Relaxed structures: Sn2Sb2Te3S2

Biaxial strain was applied to Sn2Sb2Te3S2 in the (100) plane. Positive strain is tensile. Indices refer to the conventional cell of the ordered crystal (Cm). The atoms and the rest of the lattice relaxed, so that the only stress is the imposed one.

Sn2Sb2Te3S2 (Cm), unstable to distortion according to a learned potential, relaxed in r2SCAN (VASP):
{"group": "Cm", "cell": {"a": 13.696, "b": 6.012, "c": 9.638, "beta": 133.75}, "sites": [["S", "2a", 0.0314, 0, 0.0166], ["S", "2a", 0.37, 0, 0.1689], ["Sb", "2a", 0.1272, 0, 0.8613], ["Sb", "2a", 0.4073, 0.5, 0.2251], ["Sn", "2a", 0.2813, 0, 0.3784], ["Sn", "2a", 0.4988, 0, 0.9872], ["Te", "2a", 0.0997, 0.5, 0.7926], ["Te", "2a", 0.1851, 0, 0.5802], ["Te", "2a", 0.2993, 0.5, 0.3898]]}

Sn2Sb2Te3S2 (Cm), unstable to distortion according to a learned potential, relaxed in PBEsol (GPAW):
{"group": "Cm", "cell": {"a": 13.216, "b": 5.925, "c": 9.292, "beta": 133.25}, "sites": [["S", "2a", 0.022, 0, 0.0254], ["S", "2a", 0.3736, 0, 0.1708], ["Sb", "2a", 0.1182, 0, 0.8329], ["Sb", "2a", 0.4015, 0.5, 0.2083], ["Sn", "2a", 0.2795, 0, 0.3614], ["Sn", "2a", 0.4943, 0, 0.993], ["Te", "2a", 0.1067, 0.5, 0.7973], ["Te", "2a", 0.1972, 0, 0.6005], ["Te", "2a", 0.3069, 0.5, 0.4103]]}

Sn2Sb2Te3S2 (Cm), unstable to distortion according to a learned potential, relaxed in LDA (SIESTA):
{"group": "Cm", "cell": {"a": 13.072, "b": 5.919, "c": 9.22, "beta": 132.94}, "sites": [["S", "2a", 0.0194, 0, 0.026], ["S", "2a", 0.3767, 0, 0.1712], ["Sb", "2a", 0.1137, 0, 0.8304], ["Sb", "2a", 0.4035, 0.5, 0.2094], ["Sn", "2a", 0.2844, 0, 0.3662], ["Sn", "2a", 0.4945, 0, 0.9924], ["Te", "2a", 0.1085, 0.5, 0.7909], ["Te", "2a", 0.197, 0, 0.5994], ["Te", "2a", 0.3023, 0.5, 0.4142]]}

Sn2Sb2Te3S2 (Cm), -1.5% biaxial strain in the (100) plane, relaxed in r2SCAN (VASP) (doubtful: the cell's symmetry or starting geometry may have kept it from a lower structure):
{"group": "Cm", "cell": {"a": 13.666, "b": 5.923, "c": 9.502, "beta": 133.62}, "sites": [["S", "2a", 0.0262, 0, 0.0214], ["S", "2a", 0.3685, 0, 0.1719], ["Sb", "2a", 0.1263, 0, 0.8356], ["Sb", "2a", 0.3967, 0.5, 0.2105], ["Sn", "2a", 0.269, 0, 0.3496], ["Sn", "2a", 0.4913, 0, 0.9861], ["Te", "2a", 0.1086, 0.5, 0.808], ["Te", "2a", 0.2006, 0, 0.605], ["Te", "2a", 0.3129, 0.5, 0.4119]]}

Sn2Sb2Te3S2 (Cm), -1.5% biaxial strain in the (100) plane, relaxed in PBEsol (GPAW):
{"group": "Cm", "cell": {"a": 13.26, "b": 5.836, "c": 9.152, "beta": 133.08}, "sites": [["S", "2a", 0.0224, 0, 0.0254], ["S", "2a", 0.3737, 0, 0.1708], ["Sb", "2a", 0.1171, 0, 0.8328], ["Sb", "2a", 0.4018, 0.5, 0.2082], ["Sn", "2a", 0.2811, 0, 0.3643], ["Sn", "2a", 0.4946, 0, 0.9937], ["Te", "2a", 0.1057, 0.5, 0.7924], ["Te", "2a", 0.1965, 0, 0.5988], ["Te", "2a", 0.3071, 0.5, 0.4136]]}

Sn2Sb2Te3S2 (Cm), -1.5% biaxial strain in the (100) plane, relaxed in LDA (SIESTA):
{"group": "Cm", "cell": {"a": 13.119, "b": 5.829, "c": 9.077, "beta": 132.74}, "sites": [["S", "2a", 0.0196, 0, 0.0267], ["S", "2a", 0.3768, 0, 0.1709], ["Sb", "2a", 0.1124, 0, 0.8297], ["Sb", "2a", 0.4033, 0.5, 0.2092], ["Sn", "2a", 0.2858, 0, 0.3681], ["Sn", "2a", 0.4946, 0, 0.9927], ["Te", "2a", 0.1084, 0.5, 0.7861], ["Te", "2a", 0.1968, 0, 0.5985], ["Te", "2a", 0.3022, 0.5, 0.4182]]}

Sn2Sb2Te3S2 (Cm), -3% biaxial strain in the (100) plane, relaxed in r2SCAN (VASP):
{"group": "Cm", "cell": {"a": 13.606, "b": 5.833, "c": 9.357, "beta": 133.06}, "sites": [["S", "2a", 0.131, 0.5, 0.4336], ["S", "2a", 0.4726, 0.5, 0.9662], ["Sb", "2a", 0.1018, 0, 0.4145], ["Sb", "2a", 0.3747, 0.5, 0.5875], ["Sn", "2a", 0.0085, 0.5, 0.0038], ["Sn", "2a", 0.2285, 0.5, 0.8137], ["Te", "2a", 0.1871, 0, 0.7878], ["Te", "2a", 0.302, 0.5, 0.204], ["Te", "2a", 0.3938, 0, 0.5888]]}

Sn2Sb2Te3S2 (Cm), -3% biaxial strain in the (100) plane, relaxed in PBEsol (GPAW):
{"group": "Cm", "cell": {"a": 13.239, "b": 5.747, "c": 9.012, "beta": 132.57}, "sites": [["S", "2a", 0.1265, 0.5, 0.4234], ["S", "2a", 0.4774, 0.5, 0.9809], ["Sb", "2a", 0.0972, 0, 0.4031], ["Sb", "2a", 0.3843, 0.5, 0.6004], ["Sn", "2a", 0.0046, 0.5, 0.0041], ["Sn", "2a", 0.2172, 0.5, 0.8007], ["Te", "2a", 0.1931, 0, 0.8034], ["Te", "2a", 0.3041, 0.5, 0.2057], ["Te", "2a", 0.3954, 0, 0.5783]]}

Sn2Sb2Te3S2 (Cm), -3% biaxial strain in the (100) plane, relaxed in LDA (SIESTA):
{"group": "Cm", "cell": {"a": 13.185, "b": 5.74, "c": 8.938, "beta": 132.58}, "sites": [["S", "2a", 0.0203, 0, 0.0283], ["S", "2a", 0.3764, 0, 0.1699], ["Sb", "2a", 0.1107, 0, 0.8288], ["Sb", "2a", 0.404, 0.5, 0.21], ["Sn", "2a", 0.2878, 0, 0.3705], ["Sn", "2a", 0.4953, 0, 0.993], ["Te", "2a", 0.1078, 0.5, 0.7803], ["Te", "2a", 0.196, 0, 0.5972], ["Te", "2a", 0.3016, 0.5, 0.4219]]}

Sn2Sb2Te3S2 (Cm), -4.5% biaxial strain in the (100) plane, relaxed in r2SCAN (VASP):
{"group": "Cm", "cell": {"a": 13.455, "b": 5.742, "c": 9.213, "beta": 131.95}, "sites": [["S", "2a", 0.1314, 0.5, 0.4335], ["S", "2a", 0.4718, 0.5, 0.9651], ["Sb", "2a", 0.1014, 0, 0.4121], ["Sb", "2a", 0.376, 0.5, 0.5897], ["Sn", "2a", 0.0088, 0.5, 0.0061], ["Sn", "2a", 0.2272, 0.5, 0.8146], ["Te", "2a", 0.1855, 0, 0.7879], ["Te", "2a", 0.3023, 0.5, 0.2032], ["Te", "2a", 0.3957, 0, 0.5878]]}

Sn2Sb2Te3S2 (Cm), -4.5% biaxial strain in the (100) plane, relaxed in PBEsol (GPAW):
{"group": "Cm", "cell": {"a": 13.106, "b": 5.658, "c": 8.874, "beta": 131.24}, "sites": [["S", "2a", 0.1281, 0.5, 0.4245], ["S", "2a", 0.4763, 0.5, 0.9804], ["Sb", "2a", 0.0945, 0, 0.4002], ["Sb", "2a", 0.3866, 0.5, 0.603], ["Sn", "2a", 0.0032, 0.5, 0.0024], ["Sn", "2a", 0.215, 0.5, 0.7984], ["Te", "2a", 0.1938, 0, 0.8081], ["Te", "2a", 0.3048, 0.5, 0.2059], ["Te", "2a", 0.3977, 0, 0.5771]]}

Sn2Sb2Te3S2 (Cm), -4.5% biaxial strain in the (100) plane, relaxed in LDA (SIESTA):
{"group": "Cm", "cell": {"a": 13.106, "b": 5.652, "c": 8.8, "beta": 131.55}, "sites": [["S", "2a", 0.1254, 0.5, 0.4166], ["S", "2a", 0.4771, 0.5, 0.9888], ["Sb", "2a", 0.0952, 0, 0.4009], ["Sb", "2a", 0.3951, 0.5, 0.6148], ["Sn", "2a", 0.0048, 0.5, 0.0011], ["Sn", "2a", 0.2073, 0.5, 0.7895], ["Te", "2a", 0.2018, 0, 0.8289], ["Te", "2a", 0.3031, 0.5, 0.2043], ["Te", "2a", 0.3901, 0, 0.5551]]}

Sn2Sb2Te3S2 (Cm), -4.5% biaxial strain in the (100) plane, other dimensions held, relaxed in r2SCAN (VASP):
{"group": "Cm", "cell": {"a": 13.412, "b": 5.742, "c": 9.215, "beta": 132.46}, "sites": [["S", "2a", 0.0267, 0, 0.0269], ["S", "2a", 0.3684, 0, 0.1667], ["Sb", "2a", 0.1209, 0, 0.8367], ["Sb", "2a", 0.4052, 0.5, 0.2166], ["Sn", "2a", 0.2767, 0, 0.3612], ["Sn", "2a", 0.4949, 0, 0.99], ["Te", "2a", 0.1052, 0.5, 0.7929], ["Te", "2a", 0.1947, 0, 0.5959], ["Te", "2a", 0.3073, 0.5, 0.4131]]}

Sn2Sb2Te3S2 (Cm), -4.5% biaxial strain in the (100) plane, other dimensions held, relaxed in PBEsol (GPAW):
{"group": "Cm", "cell": {"a": 12.936, "b": 5.658, "c": 8.876, "beta": 131.92}, "sites": [["S", "2a", 0.0215, 0, 0.0328], ["S", "2a", 0.3748, 0, 0.1663], ["Sb", "2a", 0.1068, 0, 0.8255], ["Sb", "2a", 0.4042, 0.5, 0.2113], ["Sn", "2a", 0.291, 0, 0.3709], ["Sn", "2a", 0.4964, 0, 0.9919], ["Te", "2a", 0.111, 0.5, 0.7807], ["Te", "2a", 0.1962, 0, 0.5976], ["Te", "2a", 0.2981, 0.5, 0.423]]}

Sn2Sb2Te3S2 (Cm), -4.5% biaxial strain in the (100) plane, other dimensions held, relaxed in LDA (SIESTA):
{"group": "Cm", "cell": {"a": 12.795, "b": 5.652, "c": 8.804, "beta": 131.6}, "sites": [["S", "2a", 0.0206, 0, 0.0371], ["S", "2a", 0.3773, 0, 0.1649], ["Sb", "2a", 0.0999, 0, 0.8213], ["Sb", "2a", 0.4029, 0.5, 0.2108], ["Sn", "2a", 0.2978, 0, 0.3772], ["Sn", "2a", 0.4964, 0, 0.9889], ["Te", "2a", 0.1177, 0.5, 0.7735], ["Te", "2a", 0.1968, 0, 0.5983], ["Te", "2a", 0.2908, 0.5, 0.428]]}
